Relaxed structures: BaTiO3

A uniaxial stress strained BaTiO3 along [001]. Positive strain is tensile. The atoms and the rest of the lattice relaxed, so that the only stress is the imposed one.

BaTiO3 (P4mm), -0.8% uniaxial strain along [001], relaxed in PBE (VASP):
{"group": "P4mm", "cell": {"a": 4.003, "c": 4.194}, "sites": [["Ba", "1b", 0.5, 0.5, 0.5884], ["O", "1a", 0, 0, 0.5411], ["O", "2c", 0, 0.5, 0.0616], ["Ti", "1a", 0, 0, 0.1072]]}

BaTiO3 (P4mm), +0.8% uniaxial strain along [001], relaxed in PBE (VASP):
{"group": "P4mm", "cell": {"a": 3.99, "c": 4.261}, "sites": [["Ba", "1b", 0.5, 0.5, 0.5925], ["O", "1a", 0, 0, 0.536], ["O", "2c", 0, 0.5, 0.0603], ["Ti", "1a", 0, 0, 0.111]]}

BaTiO3 (P4mm), +1.6% uniaxial strain along [001], relaxed in PBE (VASP):
{"group": "P4mm", "cell": {"a": 3.983, "c": 4.295}, "sites": [["Ba", "1b", 0.5, 0.5, 0.5947], ["O", "1a", 0, 0, 0.5335], ["O", "2c", 0, 0.5, 0.0596], ["Ti", "1a", 0, 0, 0.1127]]}

BaTiO3 (P4mm), +1.6% uniaxial strain along [001], other dimensions held, relaxed in PBE (VASP):
{"group": "P4mm", "cell": {"a": 3.996, "c": 4.295}, "sites": [["Ba", "1b", 0.5, 0.5, 0.5948], ["O", "1a", 0, 0, 0.5332], ["O", "2c", 0, 0.5, 0.0597], ["Ti", "1a", 0, 0, 0.1126]]}
